Relaxed structures: HfZrNbS6

Biaxial strain was applied to HfZrNbS6 in the (0001) plane. Positive strain is tensile. The atoms and the rest of the lattice relaxed, so that the only stress is the imposed one.

HfZrNbS6 (P3m1), -2.4% biaxial strain in the (0001) plane, relaxed in PBE+D3(BJ) (VASP):
{"group": "P3m1", "cell": {"a": 3.436, "c": 17.29}, "sites": [["Hf", "1a", 0, 0, 0.6681], ["Nb", "1a", 0, 0, 0.0004], ["S", "1b", "1/3", "2/3", 0.0872], ["S", "1b", "1/3", "2/3", 0.4213], ["S", "1b", "1/3", "2/3", 0.7565], ["S", "1c", "2/3", "1/3", 0.2416], ["S", "1c", "2/3", "1/3", 0.5799], ["S", "1c", "2/3", "1/3", 0.9135], ["Zr", "1a", 0, 0, 0.3316]]}

HfZrNbS6 (P3m1), -1.2% biaxial strain in the (0001) plane, relaxed in PBE+D3(BJ) (VASP):
{"group": "P3m1", "cell": {"a": 3.478, "c": 17.232}, "sites": [["Hf", "1a", 0, 0, 0.6682], ["Nb", "1a", 0, 0, 0.0003], ["S", "1b", "1/3", "2/3", 0.0864], ["S", "1b", "1/3", "2/3", 0.4204], ["S", "1b", "1/3", "2/3", 0.7558], ["S", "1c", "2/3", "1/3", 0.2423], ["S", "1c", "2/3", "1/3", 0.5808], ["S", "1c", "2/3", "1/3", 0.9142], ["Zr", "1a", 0, 0, 0.3315]]}

HfZrNbS6 (P3m1), +1.2% biaxial strain in the (0001) plane, relaxed in PBE+D3(BJ) (VASP):
{"group": "P3m1", "cell": {"a": 3.562, "c": 17.093}, "sites": [["Hf", "1a", 0, 0, 0.6684], ["Nb", "1a", 0, 0, 0.0003], ["S", "1b", "1/3", "2/3", 0.0849], ["S", "1b", "1/3", "2/3", 0.4188], ["S", "1b", "1/3", "2/3", 0.7545], ["S", "1c", "2/3", "1/3", 0.2438], ["S", "1c", "2/3", "1/3", 0.5824], ["S", "1c", "2/3", "1/3", 0.9157], ["Zr", "1a", 0, 0, 0.3314]]}

HfZrNbS6 (P3m1), +2.4% biaxial strain in the (0001) plane, relaxed in PBE+D3(BJ) (VASP):
{"group": "P3m1", "cell": {"a": 3.605, "c": 17.013}, "sites": [["Hf", "1a", 0, 0, 0.6685], ["Nb", "1a", 0, 0, 0.0002], ["S", "1b", "1/3", "2/3", 0.0841], ["S", "1b", "1/3", "2/3", 0.418], ["S", "1b", "1/3", "2/3", 0.7539], ["S", "1c", "2/3", "1/3", 0.2445], ["S", "1c", "2/3", "1/3", 0.5833], ["S", "1c", "2/3", "1/3", 0.9163], ["Zr", "1a", 0, 0, 0.3313]]}

HfZrNbS6 (P3m1), +2.4% biaxial strain in the (0001) plane, other dimensions held, relaxed in PBE+D3(BJ) (VASP):
{"group": "P3m1", "cell": {"a": 3.605, "c": 17.166}, "sites": [["Hf", "1a", 0, 0, 0.6685], ["Nb", "1a", 0, 0, 0.0002], ["S", "1b", "1/3", "2/3", 0.0835], ["S", "1b", "1/3", "2/3", 0.4172], ["S", "1b", "1/3", "2/3", 0.7532], ["S", "1c", "2/3", "1/3", 0.2451], ["S", "1c", "2/3", "1/3", 0.5839], ["S", "1c", "2/3", "1/3", 0.917], ["Zr", "1a", 0, 0, 0.3312]]}
